Relaxed structures: Fe7Co

The amount of Mn in Fe7Co was varied, by putting it in place of one Fe atom (site 2 of 4) in cells of 32 and 8 atoms. In each cell the atoms and the lattice relaxed.

Fe7Co (P-6m2), relaxed in r2SCAN (our DFT code):
{"group": "P-6m2", "cell": {"a": 2.433, "c": 15.41}, "sites": [["Co", "1b", 0, 0, 0.5], ["Fe", "1a", 0, 0, 0], ["Fe", "2g", 0, 0, 0.2498], ["Fe", "2h", "1/3", "2/3", 0.125], ["Fe", "2h", "1/3", "2/3", 0.3732]]}

Fe7Co (P-6m2), relaxed in LDA (VASP):
{"group": "P-6m2", "cell": {"a": 2.408, "c": 15.252}, "sites": [["Co", "1b", 0, 0, 0.5], ["Fe", "1a", 0, 0, 0], ["Fe", "2g", 0, 0, 0.2499], ["Fe", "2h", "1/3", "2/3", 0.1251], ["Fe", "2h", "1/3", "2/3", 0.3734]]}

Fe7Co (P-6m2), relaxed in vdW-DF3-opt1 (Quantum ESPRESSO):
{"group": "P-6m2", "cell": {"a": 2.432, "c": 15.408}, "sites": [["Co", "1b", 0, 0, 0.5], ["Fe", "1a", 0, 0, 0], ["Fe", "2g", 0, 0, 0.2498], ["Fe", "2h", "1/3", "2/3", 0.125], ["Fe", "2h", "1/3", "2/3", 0.3733]]}

Fe7Co (P-6m2), relaxed in r2SCAN+rVV10 (our DFT code):
{"group": "P-6m2", "cell": {"a": 2.426, "c": 15.374}, "sites": [["Co", "1b", 0, 0, 0.5], ["Fe", "1a", 0, 0, 0], ["Fe", "2g", 0, 0, 0.2498], ["Fe", "2h", "1/3", "2/3", 0.125], ["Fe", "2h", "1/3", "2/3", 0.3732]]}

Fe7Co (P-6m2), relaxed in HSE06 (our DFT code):
{"group": "P-6m2", "cell": {"a": 2.413, "c": 15.317}, "sites": [["Co", "1b", 0, 0, 0.5], ["Fe", "1a", 0, 0, 0], ["Fe", "2g", 0, 0, 0.247], ["Fe", "2h", "1/3", "2/3", 0.1255], ["Fe", "2h", "1/3", "2/3", 0.3713]]}

Fe7Co (P-6m2), relaxed in HISS (our DFT code):
{"group": "P-6m2", "cell": {"a": 2.415, "c": 15.968}, "sites": [["Co", "1b", 0, 0, 0.5], ["Fe", "1a", 0, 0, 0], ["Fe", "2g", 0, 0, 0.2494], ["Fe", "2h", "1/3", "2/3", 0.1231], ["Fe", "2h", "1/3", "2/3", 0.3747]]}

Mn substituting for Fe (site 2 of 4) in Fe7Co (P-6m2), 3.57% Mn, spin-polarized, relaxed in r2SCAN (our DFT code):
{"group": "P3m1", "cell": {"a": 5.071, "c": 17.452}, "sites": [["Co", "1b", "1/3", "2/3", 0.5004], ["Co", "3d", 0.3285, 0.1642, 0.4998], ["Fe", "1a", 0, 0, 0.1265], ["Fe", "1a", 0, 0, 0.3749], ["Fe", "1a", 0, 0, 0.6233], ["Fe", "1b", "1/3", "2/3", 0.2529], ["Fe", "1b", "1/3", "2/3", 0.75], ["Fe", "1b", "1/3", "2/3", 0.9979], ["Fe", "3d", 0.0009, 0.5005, 0.6229], ["Fe", "3d", 0.0011, 0.5006, 0.1257], ["Fe", "3d", 0.3343, 0.1672, 0.2513], ["Fe", "3d", 0.335, 0.1675, 0.7479], ["Fe", "3d", 0.3354, 0.1677, 0.0007], ["Fe", "3d", 0.5005, 0.0011, 0.3777], ["Fe", "3d", 0.5044, 0.0088, 0.8741], ["Mn", "1a", 0, 0, 0.8743]]}

Mn substituting for Fe (site 2 of 4) in Fe7Co (P-6m2), 3.57% Mn, spin-polarized, relaxed in PBEsol (our DFT code) (doubtful):
{"group": "P3m1", "cell": {"a": 4.868, "c": 15.476}, "sites": [["Co", "1b", "1/3", "2/3", 0.4998], ["Co", "3d", 0.333, 0.1665, 0.4999], ["Fe", "1a", 0, 0, 0.1249], ["Fe", "1a", 0, 0, 0.373], ["Fe", "1a", 0, 0, 0.6271], ["Fe", "1b", "1/3", "2/3", 0.2497], ["Fe", "1b", "1/3", "2/3", 0.7505], ["Fe", "1b", "1/3", "2/3", 0], ["Fe", "3d", 0.3341, 0.1671, 0.2501], ["Fe", "3d", 0.3355, 0.1677, 0.7498], ["Fe", "3d", 0.3361, 0.168, 0.0002], ["Fe", "3d", 0.5002, 0.0004, 0.6261], ["Fe", "3d", 0.5005, 0.0009, 0.875], ["Fe", "3d", 0.5005, 0.0009, 0.3735], ["Fe", "3d", 0.5005, 0.0009, 0.1253], ["Mn", "1a", 0, 0, 0.8752]]}

Mn substituting for Fe (site 2 of 4) in Fe7Co (P-6m2), 3.57% Mn, spin-polarized, relaxed in r2SCAN+rVV10 (our DFT code):
{"group": "P3m1", "cell": {"a": 5.052, "c": 17.367}, "sites": [["Co", "1b", "1/3", "2/3", 0.5003], ["Co", "3d", 0.3298, 0.1649, 0.4998], ["Fe", "1a", 0, 0, 0.1264], ["Fe", "1a", 0, 0, 0.3755], ["Fe", "1a", 0, 0, 0.6229], ["Fe", "1b", "1/3", "2/3", 0.2526], ["Fe", "1b", "1/3", "2/3", 0.7502], ["Fe", "1b", "1/3", "2/3", 0.9979], ["Fe", "3d", 0.0011, 0.5006, 0.1258], ["Fe", "3d", 0.0012, 0.5006, 0.6229], ["Fe", "3d", 0.334, 0.167, 0.2514], ["Fe", "3d", 0.3349, 0.1675, 0.7478], ["Fe", "3d", 0.3354, 0.1677, 0.0007], ["Fe", "3d", 0.5003, 0.0006, 0.3776], ["Fe", "3d", 0.5043, 0.0087, 0.8741], ["Mn", "1a", 0, 0, 0.8742]]}

Mn substituting for Fe (site 2 of 4) in Fe7Co (P-6m2), 14.3% Mn, relaxed in r2SCAN (our DFT code):
8
Lattice="2.437 0 0 -1.2185 2.1105 0 0 0 15.4501" pbc="T T T"
Fe 0 0 0.009
Fe 0 1.407 1.948
Fe 0 0 3.865
Fe 0 1.407 5.765
Co 0 0 7.719
Fe 0 1.407 9.669
Fe 0 0 11.577
Mn 0 1.407 13.524

Mn substituting for Fe (site 2 of 4) in Fe7Co (P-6m2), 14.3% Mn, relaxed in PBEsol (our DFT code):
8
Lattice="2.432 0 0 -1.216 2.1061 0 0 0 15.4274" pbc="T T T"
Fe 0 0 0.009
Fe 0 1.404 1.943
Fe 0 0 3.859
Fe 0 1.404 5.758
Co 0 0 7.708
Fe 0 1.404 9.654
Fe 0 0 11.561
Mn 0 1.404 13.504

Mn substituting for Fe (site 2 of 4) in Fe7Co (P-6m2), 14.3% Mn, relaxed in LDA (VASP):
8
Lattice="2.4119 0 0 -1.2059 2.0887 0 0 0 15.2911" pbc="T T T"
Fe 0 0 0.009
Fe 0 1.392 1.927
Fe 0 0 3.827
Fe 0 1.392 5.71
Co 0 0 7.639
Fe 0 1.392 9.566
Fe 0 0 11.458
Mn 0 1.392 13.383

Mn substituting for Fe (site 2 of 4) in Fe7Co (P-6m2), 14.3% Mn, relaxed in vdW-DF3-opt1 (Quantum ESPRESSO):
8
Lattice="2.4363 0 0 -1.2181 2.1099 0 0 0 15.446" pbc="T T T"
Fe 0 0 0.009
Fe 0 1.407 1.946
Fe 0 0 3.865
Fe 0 1.407 5.766
Co 0 0 7.717
Fe 0 1.407 9.665
Fe 0 0 11.575
Mn 0 1.407 13.52

Mn substituting for Fe (site 2 of 4) in Fe7Co (P-6m2), 14.3% Mn, relaxed in r2SCAN+rVV10 (our DFT code):
8
Lattice="2.4304 0 0 -1.2152 2.1048 0 0 0 15.4134" pbc="T T T"
Fe 0 0 0.01
Fe 0 1.403 1.943
Fe 0 0 3.856
Fe 0 1.403 5.752
Co 0 0 7.7
Fe 0 1.403 9.645
Fe 0 0 11.549
Mn 0 1.403 13.492

Mn substituting for Fe (site 2 of 4) in Fe7Co (P-6m2), 14.3% Mn, relaxed in HSE06 (our DFT code):
8
Lattice="2.4192 0 0 -1.2096 2.0951 0 0 0 15.3601" pbc="T T T"
Fe 0 0 0.004
Fe 0 1.397 1.949
Fe 0 0 3.816
Fe 0 1.397 5.701
Co 0 0 7.67
Fe 0 1.397 9.632
Fe 0 0 11.554
Mn 0 1.397 13.435

Mn substituting for Fe (site 2 of 4) in Fe7Co (P-6m2), 14.3% Mn, relaxed in HISS (our DFT code):
8
Lattice="2.4088 0 0 -1.2044 2.0861 0 0 0 15.9471" pbc="T T T"
Fe 0 0 0.021
Fe 0 1.391 1.999
Fe 0 0 3.952
Fe 0 1.391 5.935
Co 0 0 7.995
Fe 0 1.391 9.956
Fe 0 0 11.967
Mn 0 1.391 13.989
